Relaxed structures: Y2TaPO8

In Y2TaPO8, every P atom was replaced by N, As or Sb. Each began in the structure of Y2TaPO8, and the atoms and the lattice relaxed within its symmetry.

Y2TaAsO8 (Cm), held on the lattice of Y2TaPO8, relaxed in PBE:
{"group": "Cm", "cell": {"a": 14.691, "b": 3.765, "c": 5.149, "beta": 93.61}, "sites": [["As", "2a", 0.4096, 0, 0.7601], ["O", "2a", 0.0121, 0.5, 0.9468], ["O", "2a", 0.0954, 0, 0.2313], ["O", "2a", 0.149, 0.5, 0.62], ["O", "2a", 0.2059, 0.5, 0.1123], ["O", "2a", 0.3015, 0, 0.5456], ["O", "2a", 0.338, 0, 0.033], ["O", "2a", 0.3994, 0.5, 0.7347], ["O", "2a", 0.4633, 0, 0.4418], ["Ta", "2a", 0.0861, 0.5, 0.2911], ["Y", "2a", 0.1931, 0, 0.8487], ["Y", "2a", 0.3467, 0.5, 0.3013]]}
